Relaxed structures from a DFT study of W on Al's site in AlP (F-43m)

They can include metastable forms and reference structures, such as a clean host or a free molecule. Learned potentials proposed many of the starting structures, and made any amorphous part.

A periodic cell (Al26P27W, charge +3), relaxed in r2SCAN:
54
Lattice="-8.2175 0 8.2175 0 8.2175 8.2175 -8.2175 8.2175 0" pbc="T T T"
Al -2.788 2.793 0.076
Al -5.43 5.436 0.067
Al -5.475 2.751 2.744
Al -2.788 0.079 2.791
Al -0.072 2.792 2.786
Al -8.154 5.433 2.79
Al -2.747 5.474 2.75
Al -5.436 8.156 2.782
P -4.106 4.106 4.11
P -6.851 6.855 4.128
P -9.571 9.579 4.134
Al -5.425 0.081 5.426
Al -8.146 2.788 5.436
Al -0.066 5.435 5.428
Al -2.786 8.155 5.433
Al -2.74 2.749 5.476
Al -10.94 5.497 5.495
Al -5.468 5.472 5.468
Al -8.21 8.212 5.509
Al -5.497 10.945 5.496
P -6.858 4.137 6.856
P -9.584 6.854 6.85
P -4.129 6.858 6.851
P -12.298 9.579 6.862
P -6.85 9.589 6.851
P -9.574 12.311 6.859
Al -5.43 2.793 8.14
Al -2.788 5.434 8.149
Al -8.217 5.51 8.219
Al -10.925 8.212 8.225
Al -5.507 8.214 8.212
Al -8.216 10.928 8.22
W -8.208 16.371 8.223
P -15.126 9.558 9.517
P -9.579 4.136 9.579
P -12.306 6.857 9.585
P -6.851 6.855 9.584
P -9.585 9.59 9.585
P -4.134 9.58 9.575
P -12.329 12.327 9.606
P -6.858 12.313 9.579
P -9.596 15.091 9.582
Al -5.495 5.497 10.939
Al -8.223 8.214 10.926
Al -10.94 10.945 10.939
P -9.583 6.859 12.307
P -12.327 9.623 12.327
P -6.862 9.58 12.302
P -15.045 12.327 12.323
P -9.609 12.324 12.332
P -12.326 15.051 12.326
P -12.323 12.327 15.044
P -9.512 9.539 15.148
P -15.064 15.093 15.061

A periodic cell (Al26P27W, charge +1, atomic moments summing to 1.6 μB), relaxed in r2SCAN:
54
Lattice="-8.2175 0 8.2175 0 8.2175 8.2175 -8.2175 8.2175 0" pbc="T T T"
Al -2.752 2.757 0.036
Al -5.447 5.45 0.034
Al -5.476 2.745 2.743
Al -2.742 5.48 2.746
Al -2.763 0.039 2.763
Al -0.033 2.759 2.755
Al -8.189 5.451 2.769
Al -5.456 8.197 2.761
P -4.108 4.114 4.11
P -6.848 6.856 4.114
P -9.584 9.591 4.119
Al -5.454 0.039 5.455
Al -2.739 2.744 5.475
Al -8.186 2.757 5.465
Al -10.947 5.483 5.488
Al -5.475 5.481 5.473
Al -0.03 5.452 5.45
Al -8.216 8.218 5.487
Al -2.759 8.197 5.46
Al -5.483 10.95 5.485
P -6.848 4.127 6.846
P -9.585 6.855 6.85
P -4.118 6.856 6.846
P -12.313 9.592 6.849
P -6.849 9.59 6.849
P -9.585 12.321 6.849
Al -5.462 2.759 8.181
Al -8.217 5.489 8.217
Al -2.768 5.452 8.183
Al -10.947 8.219 8.219
Al -5.487 8.219 8.217
Al -8.216 10.948 8.218
W -8.213 16.398 8.222
P -9.587 4.128 9.588
P -12.317 6.855 9.589
P -6.85 6.855 9.585
P -15.069 9.594 9.581
P -9.586 9.59 9.586
P -4.121 9.593 9.585
P -12.331 12.323 9.595
P -6.85 12.322 9.587
P -9.609 15.051 9.604
Al -5.487 5.484 10.948
Al -8.218 8.219 10.949
Al -10.951 10.95 10.952
P -9.587 6.856 12.32
P -12.325 9.604 12.327
P -6.851 9.593 12.316
P -15.055 12.323 12.322
P -9.597 12.322 12.332
P -12.326 15.058 12.327
P -15.044 15.05 15.048
P -9.579 9.588 15.076
P -12.32 12.322 15.058

A periodic cell (Al26P27W, charge -1), relaxed in r2SCAN:
54
Lattice="-8.2175 0 8.2175 0 8.2175 8.2175 -8.2175 8.2175 0" pbc="T T T"
Al -10.933 8.201 2.735
Al -5.466 2.731 2.75
P -4.099 4.115 4.119
P -6.838 6.853 4.107
P -9.578 9.596 4.109
Al -8.215 2.753 5.477
Al -10.953 5.491 5.482
Al -5.471 5.49 5.487
Al -13.701 8.202 5.502
Al -8.208 8.221 5.474
Al -10.95 10.946 5.484
Al -8.202 13.697 5.506
P -6.836 4.122 6.852
P -9.578 6.86 6.858
P -4.092 6.854 6.853
P -12.325 9.596 6.857
P -6.835 9.59 6.852
P -9.582 12.315 6.852
W -8.212 0.038 8.221
Al -10.958 2.752 8.22
Al -8.208 5.48 8.227
Al -10.96 8.221 8.227
Al -5.455 8.222 8.226
Al -13.681 10.965 8.232
Al -8.208 10.956 8.227
Al -10.927 13.698 8.232
Al -5.489 13.698 8.217
P -9.583 4.122 9.599
P -12.327 6.854 9.597
P -6.838 6.862 9.596
P -15.056 9.605 9.599
P -9.582 9.589 9.601
P -4.092 9.597 9.596
P -12.314 12.344 9.594
P -6.836 12.318 9.6
P -9.544 15.085 9.563
Al -8.22 13.697 10.947
Al -10.948 5.489 10.965
Al -13.688 8.235 10.964
Al -8.208 8.221 10.98
Al -16.42 10.966 10.972
Al -10.95 10.97 10.964
Al -13.684 13.704 10.969
P -9.582 6.853 12.343
P -12.322 9.608 12.331
P -6.838 9.598 12.342
P -15.057 12.344 12.34
P -9.584 12.346 12.328
P -12.32 15.084 12.333
Al -10.952 8.236 13.7
Al -13.687 10.97 13.704
P -9.589 9.614 15.062
P -12.324 12.348 15.07
P -15.09 15.084 15.107

A periodic cell (Al26P27W, charge -1, atomic moments summing to 1.3 μB), relaxed in r2SCAN:
54
Lattice="-8.2175 0 8.2175 0 8.2175 8.2175 -8.2175 8.2175 0" pbc="T T T"
Al -5.464 8.204 2.76
Al -8.208 10.956 2.759
P -4.108 4.109 4.109
P -6.843 6.836 4.112
P -9.585 9.584 4.107
Al -10.958 5.483 5.478
Al -5.485 5.465 5.491
Al -8.207 8.215 5.473
Al -2.753 8.2 5.46
Al -10.961 10.94 5.475
Al -8.209 13.704 5.503
P -4.104 6.836 6.846
P -12.332 9.584 6.848
P -6.842 9.592 6.849
P -9.591 12.316 6.84
P -6.856 4.093 6.853
P -9.585 6.858 6.851
W -8.231 0.127 8.205
Al -8.218 5.473 8.218
Al -10.967 8.214 8.226
Al -5.466 8.212 8.213
Al -13.681 10.956 8.228
Al -8.214 10.962 8.221
Al -2.762 10.961 8.211
Al -10.926 13.702 8.225
Al -5.504 13.703 8.215
P -9.53 15.083 9.539
P -9.581 4.093 9.582
P -12.33 6.838 9.592
P -6.848 6.854 9.585
P -15.013 9.585 9.647
P -9.589 9.591 9.589
P -4.102 9.583 9.59
P -12.318 12.341 9.592
P -6.839 12.317 9.599
Al -10.948 5.465 10.946
Al -8.22 13.705 10.936
Al -10.931 16.401 10.939
Al -8.223 8.213 10.964
Al -5.472 10.938 10.963
Al -10.959 10.959 10.966
Al -13.692 13.699 10.959
P -9.589 6.835 12.325
P -12.324 9.59 12.328
P -6.847 9.582 12.33
P -15.058 12.343 12.334
P -9.594 12.348 12.319
P -12.326 15.075 12.327
Al -13.687 10.959 13.692
Al -8.223 10.962 13.669
Al -13.718 16.401 13.717
P -9.657 9.615 14.987
P -12.333 12.346 15.061
P -15.116 15.083 15.121

A periodic cell (Al26P27W, charge -3), relaxed in r2SCAN:
54
Lattice="-8.2175 0 8.2175 0 8.2175 8.2175 -8.2175 8.2175 0" pbc="T T T"
Al -8.229 5.508 2.723
Al -5.507 8.216 2.737
P -4.106 4.105 4.11
P -6.84 6.838 4.124
P -9.58 9.589 4.114
Al -10.958 5.474 5.484
Al -5.484 5.468 5.504
Al -8.203 8.216 5.48
Al -2.728 8.188 5.47
Al -10.957 10.934 5.49
P -6.842 4.084 6.848
P -4.097 6.837 6.849
P -6.834 9.603 6.845
P -9.589 12.331 6.837
P -9.58 6.851 6.865
P -12.344 9.584 6.857
Al -8.209 5.447 8.225
Al -10.968 8.217 8.232
Al -5.462 8.216 8.211
Al -8.211 10.974 8.222
Al -10.902 13.727 8.248
Al -13.713 10.932 8.274
P -9.503 15.094 9.55
P -9.587 4.084 9.595
P -12.342 6.847 9.59
P -6.843 6.852 9.581
P -15.065 9.533 9.606
P -9.591 9.603 9.597
P -4.084 9.584 9.583
P -12.316 12.343 9.581
P -6.838 12.332 9.605
Al -10.949 5.473 10.936
Al -10.91 16.39 10.937
Al -8.219 8.215 10.961
Al -16.389 10.93 10.954
Al -5.473 10.93 10.953
Al -10.963 10.974 10.978
Al -13.686 13.688 10.958
P -9.588 6.833 12.312
P -12.328 9.582 12.32
P -6.846 9.586 12.33
P -15.063 12.343 12.32
P -9.586 12.354 12.33
P -12.324 15.082 12.329
Al -13.682 10.973 13.68
Al -8.232 10.953 13.684
Al -16.406 13.722 13.718
Al -13.734 16.388 13.731
P -9.658 9.612 14.973
P -12.338 12.353 15.072
P -15.141 15.097 15.121
W -8.272 8.313 16.385
Al -10.957 10.958 16.404
Al -13.746 13.733 16.416

A periodic cell (Al26P27W, charge -3, atomic moments summing to 0.7 μB), relaxed in r2SCAN:
54
Lattice="-8.2175 0 8.2175 0 8.2175 8.2175 -8.2175 8.2175 0" pbc="T T T"
P -4.109 4.104 4.113
P -6.843 6.84 4.116
P -9.587 9.593 4.108
Al -5.468 5.477 5.499
Al -8.212 8.216 5.473
Al -10.96 10.939 5.488
Al -8.203 13.702 5.498
P -6.841 4.097 6.844
P -4.084 6.849 6.849
P -9.58 6.85 6.848
P -12.345 9.585 6.85
P -9.592 12.324 6.841
P -6.832 9.593 6.852
W -8.246 0.068 8.199
Al -8.218 5.461 8.221
Al -10.974 8.21 8.223
Al -5.447 8.213 8.223
Al -8.219 10.967 8.223
Al -13.7 10.936 8.257
Al -10.916 13.71 8.255
P -9.585 4.103 9.591
P -12.343 6.849 9.592
P -6.847 6.851 9.585
P -15.066 9.576 9.611
P -9.599 9.596 9.588
P -4.085 9.593 9.591
P -12.326 12.343 9.588
P -6.837 12.322 9.595
P -9.51 15.08 9.561
Al -10.957 5.471 10.938
Al -13.713 8.231 10.95
Al -8.233 13.701 10.941
Al -10.913 16.393 10.932
Al -8.227 8.211 10.96
Al -16.412 10.94 10.954
Al -5.468 10.939 10.951
Al -10.972 10.962 10.967
Al -13.683 13.697 10.964
P -9.592 6.836 12.317
P -12.339 9.591 12.328
P -6.849 9.586 12.328
P -15.064 12.34 12.329
P -9.591 12.338 12.319
P -12.323 15.085 12.326
Al -10.945 8.226 13.686
Al -8.238 10.949 13.687
Al -13.678 10.971 13.693
Al -10.959 13.696 13.688
Al -13.73 16.389 13.723
P -9.626 9.613 15.011
P -12.323 12.352 15.068
P -15.13 15.078 15.105
Al -10.95 10.954 16.414
Al -13.728 13.713 16.414

A periodic cell (Al26P27W, charge -2, atomic moments summing to 0.3 μB), relaxed in r2SCAN:
54
Lattice="-8.2175 0 8.2175 0 8.2175 8.2175 -8.2175 8.2175 0" pbc="T T T"
Al -5.459 2.725 2.746
Al -8.219 5.499 2.723
P -4.09 4.114 4.114
P -6.829 6.846 4.116
P -9.573 9.591 4.109
Al -10.947 5.483 5.481
Al -5.47 5.476 5.496
Al -8.198 8.219 5.474
Al -10.947 10.94 5.486
P -4.087 6.846 6.849
P -9.581 12.326 6.842
P -6.836 4.101 6.853
P -9.572 6.859 6.86
P -12.326 9.588 6.856
P -6.83 9.597 6.853
W -8.233 0.084 8.199
Al -8.204 5.467 8.227
Al -10.956 8.221 8.233
Al -5.448 8.22 8.218
Al -8.203 10.973 8.225
Al -10.908 13.717 8.245
Al -13.682 10.949 8.253
P -9.574 4.096 9.594
P -12.324 6.85 9.595
P -6.832 6.859 9.589
P -15.041 9.576 9.61
P -9.577 9.601 9.599
P -4.082 9.59 9.594
P -12.306 12.346 9.589
P -6.826 12.326 9.604
P -9.51 15.092 9.55
Al -10.935 5.48 10.948
Al -10.913 16.395 10.941
Al -13.698 8.227 10.957
Al -8.209 8.218 10.972
Al -16.392 10.947 10.97
Al -10.953 10.971 10.974
Al -13.676 13.697 10.966
P -9.577 6.844 12.332
P -12.316 9.592 12.328
P -6.834 9.591 12.335
P -15.049 12.345 12.336
P -9.578 12.352 12.325
P -12.315 15.082 12.332
Al -10.941 8.218 13.696
Al -13.674 10.968 13.694
Al -8.22 10.962 13.683
Al -16.401 13.713 13.727
Al -13.712 16.398 13.727
P -9.621 9.618 15.013
P -12.324 12.352 15.068
P -15.109 15.094 15.122
Al -10.958 10.962 16.418
Al -13.718 13.719 16.423

A periodic cell (Al26P27W, charge -2, atomic moments summing to 1.9 μB), relaxed in r2SCAN:
54
Lattice="-8.2175 0 8.2175 0 8.2175 8.2175 -8.2175 8.2175 0" pbc="T T T"
Al -5.458 2.714 2.753
P -4.098 4.115 4.117
P -6.843 6.846 4.106
P -9.576 9.599 4.097
Al -8.224 2.763 5.491
Al -10.957 5.482 5.481
Al -5.465 5.496 5.491
Al -8.206 8.226 5.471
Al -10.96 10.928 5.481
Al -8.203 13.688 5.515
P -6.825 9.595 6.849
P -9.588 12.3 6.846
P -6.838 4.137 6.851
P -9.584 6.869 6.851
P -4.078 6.85 6.861
P -12.35 9.596 6.857
W -8.214 0.103 8.222
Al -10.933 2.76 8.214
Al -5.485 2.758 8.24
Al -8.21 5.493 8.224
Al -10.973 8.223 8.226
Al -5.446 8.224 8.226
Al -8.209 10.954 8.226
Al -10.909 13.689 8.236
Al -5.509 13.689 8.212
P -9.512 15.038 9.541
P -9.581 4.139 9.599
P -12.344 6.851 9.59
P -6.835 6.868 9.598
P -15.021 9.645 9.648
P -9.592 9.594 9.603
P -4.072 9.597 9.594
P -12.318 12.345 9.596
P -6.832 12.303 9.605
Al -8.218 13.689 10.936
Al -10.898 16.39 10.924
Al -8.198 2.761 10.959
Al -10.953 5.498 10.96
Al -13.705 8.235 10.959
Al -8.21 8.226 10.981
Al -10.96 10.971 10.98
Al -13.678 13.701 10.97
P -9.574 6.847 12.344
P -12.317 9.586 12.337
P -15.051 12.35 12.333
P -9.584 12.35 12.333
P -12.319 15.095 12.335
P -6.842 9.601 12.353
Al -10.927 8.233 13.713
Al -13.673 10.972 13.692
Al -13.739 16.388 13.744
P -9.622 9.654 15.019
P -12.318 12.346 15.073
P -15.126 15.035 15.128

A periodic cell (Al26P27W, atomic moments summing to 0.8 μB), relaxed in r2SCAN:
54
Lattice="-8.2175 0 8.2175 0 8.2175 8.2175 -8.2175 8.2175 0" pbc="T T T"
Al -2.75 2.755 0.011
Al -2.742 0.007 2.742
Al -5.478 2.735 2.744
Al -0.016 2.758 2.752
Al -5.464 8.216 2.753
P -4.112 4.117 4.107
P -6.851 6.854 4.104
P -9.586 9.595 4.107
Al -2.745 2.736 5.47
Al -8.21 2.759 5.46
Al -10.956 5.489 5.475
Al -5.482 5.484 5.475
Al -0.019 5.47 5.48
Al -8.216 8.223 5.474
Al -2.757 8.215 5.462
P -6.855 4.125 6.842
P -9.588 6.861 6.844
P -4.112 6.852 6.844
P -12.329 9.596 6.843
P -6.843 9.591 6.845
P -9.591 12.315 6.843
W -8.217 0.017 8.214
Al -5.474 2.754 8.2
Al -8.22 5.488 8.215
Al -2.742 5.462 8.202
Al -10.963 8.221 8.213
Al -5.475 8.221 8.218
Al -8.219 10.95 8.215
Al -5.478 13.678 8.226
P -9.588 4.125 9.587
P -12.329 6.852 9.585
P -6.853 6.861 9.585
P -15.061 9.598 9.6
P -9.595 9.592 9.585
P -4.111 9.598 9.587
P -12.334 12.336 9.587
P -6.849 12.315 9.587
P -9.586 15.07 9.566
Al -10.96 10.964 10.95
Al -8.205 13.69 10.948
Al -10.96 5.485 10.956
Al -5.483 5.49 10.953
Al -8.223 8.223 10.957
P -9.591 6.854 12.325
P -12.328 9.607 12.323
P -6.856 9.595 12.324
P -15.062 12.342 12.329
P -9.595 12.342 12.315
P -12.329 15.074 12.323
Al -5.479 8.224 13.689
Al -13.697 10.963 13.696
P -9.599 9.599 15.049
P -12.323 12.337 15.057
P -15.072 15.065 15.079

A periodic cell (Al26P27W, atomic moments summing to 2.1 μB), relaxed in r2SCAN:
54
Lattice="-8.2175 0 8.2175 0 8.2175 8.2175 -8.2175 8.2175 0" pbc="T T T"
Al -5.465 5.484 0.017
Al -2.745 0.015 2.749
Al -5.478 2.745 2.737
Al -2.73 5.461 2.73
Al -8.203 5.483 2.758
Al -5.452 8.194 2.769
Al -8.217 10.952 2.755
P -4.108 4.112 4.11
P -6.839 6.847 4.127
P -9.586 9.589 4.122
Al -2.765 8.196 5.448
Al -5.473 0.015 5.468
Al -2.737 2.746 5.483
Al -10.95 5.478 5.486
Al -5.485 5.462 5.49
Al -8.21 8.216 5.487
P -4.119 6.848 6.841
P -12.318 9.588 6.848
P -9.586 12.343 6.845
P -6.856 4.091 6.853
P -9.584 6.854 6.854
P -6.851 9.601 6.851
W -8.228 0.048 8.209
Al -8.217 5.471 8.217
Al -2.748 5.486 8.208
Al -10.952 8.218 8.226
Al -5.483 8.218 8.211
Al -13.685 10.951 8.217
Al -8.216 10.973 8.219
Al -2.757 10.957 8.218
P -9.58 4.09 9.581
P -12.312 6.847 9.596
P -6.85 6.852 9.581
P -15.018 9.563 9.639
P -9.584 9.601 9.584
P -4.117 9.588 9.586
P -12.326 12.328 9.591
P -6.846 12.34 9.593
P -9.579 15.064 9.598
Al -8.223 8.217 10.949
Al -5.483 5.478 10.95
Al -10.957 10.953 10.962
P -9.593 6.847 12.31
P -12.326 9.595 12.326
P -6.849 9.59 12.313
P -15.057 12.328 12.327
P -9.594 12.332 12.327
P -12.326 15.062 12.327
Al -8.225 5.486 13.681
Al -13.689 10.953 13.696
Al -8.217 10.957 13.674
P -9.648 9.59 15
P -12.326 12.333 15.062
P -15.06 15.065 15.07

A periodic cell (Al26P27W, charge +2, atomic moments summing to 0.8 μB), relaxed in r2SCAN:
54
Lattice="-8.2175 0 8.2175 0 8.2175 8.2175 -8.2175 8.2175 0" pbc="T T T"
Al -2.765 2.771 0.069
Al -5.424 5.431 0.059
Al -2.775 0.055 2.779
Al -5.479 2.743 2.751
Al -0.049 2.773 2.781
Al -8.173 5.448 2.773
Al -2.74 5.48 2.755
Al -5.45 8.174 2.772
P -4.107 4.111 4.109
P -6.858 6.861 4.117
P -9.579 9.583 4.124
Al -5.444 0.055 5.441
Al -8.168 2.772 5.438
Al -0.045 5.448 5.445
Al -2.767 8.173 5.444
Al -2.738 2.743 5.469
Al -10.945 5.485 5.495
Al -5.476 5.479 5.462
Al -8.216 8.219 5.503
Al -5.481 10.951 5.497
P -6.856 4.132 6.838
P -4.126 6.856 6.84
P -12.307 9.585 6.846
P -9.582 12.315 6.849
P -9.585 6.851 6.852
P -6.846 9.592 6.852
Al -5.449 2.775 8.148
Al -2.792 5.433 8.158
Al -8.218 5.492 8.219
Al -10.941 8.215 8.22
Al -5.492 8.218 8.216
Al -8.216 10.942 8.218
W -8.211 16.397 8.223
P -15.091 9.605 9.534
P -9.58 4.13 9.597
P -12.309 6.856 9.594
P -6.848 6.853 9.581
P -9.589 9.592 9.582
P -4.127 9.586 9.591
P -12.34 12.321 9.59
P -6.851 12.315 9.588
P -9.621 15.061 9.562
Al -5.49 5.487 10.942
Al -8.218 8.219 10.932
Al -10.952 10.952 10.938
P -9.577 6.862 12.318
P -12.325 9.612 12.325
P -6.857 9.582 12.312
P -15.047 12.327 12.332
P -9.605 12.326 12.323
P -12.326 15.051 12.328
P -9.555 9.593 15.127
P -12.311 12.317 15.063
P -15.035 15.057 15.091

A periodic cell (Al63P64W, charge +3), relaxed in r2SCAN:
128
Lattice="-10.9567 0 10.9567 0 10.9567 10.9567 -10.9567 10.9567 0" pbc="T T T"
Al -5.477 5.48 0.014
Al -2.795 2.797 0.073
Al -8.165 8.168 0.067
Al -2.794 0.074 2.793
Al -5.496 2.757 2.753
Al -0.073 2.797 2.793
Al -8.204 5.464 2.753
Al -2.754 5.497 2.754
Al -10.891 8.167 2.793
Al -5.463 8.205 2.755
Al -8.165 10.89 2.792
P -4.11 4.112 4.11
P -6.847 6.848 4.11
P -9.586 9.589 4.13
P -12.324 12.327 4.133
Al -5.479 0.016 5.478
Al -8.204 2.758 5.462
Al -2.753 2.757 5.495
Al -10.943 5.479 5.481
Al -5.479 5.479 5.478
Al -0.014 5.48 5.475
Al -13.69 8.225 5.492
Al -8.203 8.205 5.494
Al -2.755 8.205 5.462
Al -5.479 10.944 5.478
Al -10.953 10.957 5.508
Al -8.222 13.695 5.494
P -6.847 4.112 6.847
P -4.111 6.849 6.847
P -9.592 6.853 6.85
P -6.85 9.595 6.849
P -15.064 12.323 6.849
P -12.32 15.067 6.849
P -12.326 9.591 6.854
P -9.587 12.33 6.854
Al -8.163 0.074 8.162
Al -10.885 2.797 8.163
Al -5.462 2.757 8.203
Al -13.693 5.497 8.22
Al -8.203 5.497 8.202
Al -2.753 5.464 8.203
Al -16.423 8.226 8.224
Al -10.954 8.226 8.223
Al -5.495 8.205 8.201
Al -0.067 8.167 8.164
Al -2.794 10.889 8.163
Al -13.689 10.961 8.225
Al -8.223 10.956 8.223
Al -10.959 13.692 8.224
Al -5.495 13.695 8.22
Al -8.224 16.426 8.223
P -9.59 4.136 9.588
P -12.328 6.859 9.586
P -6.85 6.853 9.591
P -15.06 9.591 9.588
P -9.589 9.592 9.588
P -4.131 9.59 9.585
P -17.78 12.327 9.59
P -12.324 12.328 9.589
P -6.855 12.331 9.586
P -15.064 15.068 9.594
P -9.589 15.064 9.588
P -12.326 17.787 9.587
Al -8.163 2.797 10.884
Al -5.481 5.48 10.943
Al -2.794 8.167 10.889
Al -10.957 5.514 10.956
Al -13.691 8.226 10.96
Al -8.223 8.226 10.953
Al -16.406 10.957 10.96
Al -10.957 10.958 10.957
Al -5.509 10.958 10.953
Al -13.69 13.692 10.954
Al -8.225 13.693 10.959
Al -10.957 16.411 10.957
W -10.953 21.888 10.96
P -12.325 4.136 12.324
P -15.064 6.852 12.322
P -9.587 6.859 12.326
P -17.784 9.589 12.328
P -12.326 9.592 12.325
P -6.854 9.591 12.325
P -20.592 12.297 12.276
P -15.059 12.33 12.327
P -9.59 12.329 12.323
P -4.134 12.328 12.323
P -17.809 15.065 12.338
P -12.326 15.064 12.325
P -6.85 15.067 12.319
P -15.065 17.809 12.335
P -9.588 17.787 12.327
P -12.312 20.576 12.306
Al -8.222 5.497 13.692
Al -10.96 8.226 13.69
Al -5.492 8.225 13.69
Al -13.691 10.956 13.69
Al -8.225 10.962 13.688
Al -16.421 13.694 13.692
Al -10.955 13.692 13.689
Al -13.69 16.425 13.69
P -12.322 6.853 15.063
P -15.064 9.595 15.064
P -9.589 9.592 15.059
P -17.81 12.341 15.061
P -12.328 12.33 15.058
P -6.851 12.324 15.063
P -20.533 15.065 15.061
P -15.068 15.073 15.065
P -9.595 15.067 15.063
P -17.804 17.811 15.066
P -12.335 17.808 15.065
P -15.064 20.538 15.064
Al -8.224 8.225 16.421
Al -10.961 10.958 16.404
Al -13.694 13.695 16.419
Al -16.436 16.441 16.435
P -12.328 9.59 17.783
P -15.062 12.341 17.809
P -9.59 12.327 17.78
P -17.805 15.074 17.804
P -12.339 15.064 17.809
P -20.536 17.809 17.804
P -15.068 17.811 17.804
P -17.806 20.538 17.805
P -15.062 15.064 20.531
P -17.806 17.809 20.535
P -12.273 12.287 20.6
P -20.562 20.577 20.56

A periodic cell (Al63P64W, charge +1, atomic moments summing to 1.6 μB), relaxed in r2SCAN:
128
Lattice="-10.9567 0 10.9567 0 10.9567 10.9567 -10.9567 10.9567 0" pbc="T T T"
Al -2.759 2.759 0.028
Al -5.478 5.477 0.011
Al -8.193 8.192 0.028
Al -5.484 2.743 2.745
Al -8.212 5.472 2.745
Al -2.744 5.484 2.744
Al -5.472 8.212 2.744
Al -2.762 0.028 2.761
Al -0.028 2.759 2.759
Al -10.93 8.193 2.763
Al -8.195 10.931 2.761
P -4.109 4.11 4.108
P -6.848 6.848 4.109
P -9.587 9.588 4.117
P -12.325 12.325 4.118
Al -5.478 0.009 5.478
Al -8.212 2.743 5.473
Al -2.744 2.744 5.483
Al -10.947 5.477 5.478
Al -5.478 5.478 5.478
Al -0.01 5.477 5.478
Al -13.694 8.217 5.485
Al -8.213 8.212 5.484
Al -2.744 8.212 5.472
Al -5.478 10.947 5.478
Al -10.956 10.955 5.493
Al -8.219 13.693 5.482
P -6.848 4.11 6.847
P -4.11 6.848 6.846
P -12.328 9.587 6.85
P -15.063 12.327 6.849
P -9.586 12.328 6.85
P -12.328 15.063 6.849
P -9.588 6.851 6.85
P -6.851 9.588 6.85
Al -8.195 0.028 8.194
Al -5.473 2.744 8.211
Al -10.93 2.759 8.197
Al -13.693 5.481 8.22
Al -8.213 5.484 8.212
Al -2.745 5.472 8.211
Al -16.427 8.217 8.219
Al -10.955 8.22 8.22
Al -5.484 8.212 8.212
Al -0.028 8.193 8.193
Al -2.76 10.932 8.196
Al -13.694 10.958 8.219
Al -8.221 10.955 8.22
Al -10.959 13.693 8.219
Al -5.482 13.693 8.22
Al -8.218 16.427 8.218
P -9.588 4.119 9.587
P -12.327 6.852 9.586
P -6.851 6.851 9.587
P -15.063 9.587 9.586
P -9.588 9.589 9.587
P -4.119 9.589 9.586
P -17.794 12.325 9.588
P -12.326 12.326 9.586
P -6.851 12.328 9.585
P -15.063 15.063 9.585
P -9.586 15.062 9.585
P -12.325 17.794 9.587
Al -8.197 2.759 10.927
Al -5.478 5.477 10.945
Al -2.764 8.193 10.927
Al -10.957 5.493 10.956
Al -13.693 8.221 10.958
Al -8.221 8.22 10.954
Al -16.42 10.956 10.957
Al -10.957 10.957 10.956
Al -5.494 10.956 10.955
Al -13.694 13.693 10.954
Al -8.22 13.693 10.958
Al -10.957 16.418 10.957
W -10.955 21.9 10.958
P -12.325 4.12 12.325
P -15.062 6.851 12.326
P -9.587 6.852 12.326
P -17.795 9.588 12.327
P -12.325 9.589 12.325
P -6.851 9.587 12.327
P -20.549 12.323 12.32
P -15.063 12.328 12.327
P -9.588 12.326 12.325
P -4.12 12.325 12.324
P -17.804 15.066 12.328
P -12.328 15.062 12.327
P -6.851 15.062 12.327
P -15.068 17.802 12.33
P -9.588 17.794 12.325
P -12.33 20.541 12.328
Al -8.22 5.482 13.692
Al -10.958 8.221 13.692
Al -5.486 8.217 13.693
Al -13.693 10.955 13.693
Al -8.22 10.958 13.693
Al -16.431 13.693 13.694
Al -10.955 13.693 13.693
Al -13.695 16.426 13.695
P -12.326 6.851 15.062
P -15.062 9.588 15.062
P -9.587 9.587 15.062
P -17.803 12.329 15.066
P -12.328 12.328 15.062
P -6.85 12.326 15.063
P -20.541 15.067 15.066
P -15.067 15.064 15.067
P -9.586 15.062 15.063
P -17.806 17.802 15.064
P -12.331 17.802 15.067
P -15.068 20.538 15.067
Al -8.219 8.217 16.427
Al -10.958 10.956 16.42
Al -13.694 13.693 16.432
Al -16.435 16.434 16.435
P -12.327 9.589 17.795
P -15.067 12.329 17.804
P -9.589 12.326 17.794
P -17.803 15.064 17.803
P -12.329 15.066 17.803
P -20.539 17.802 17.802
P -15.065 17.802 17.805
P -17.803 20.538 17.802
P -15.067 15.066 20.542
P -17.803 17.802 20.539
P -20.541 20.541 20.541
P -12.32 12.321 20.551
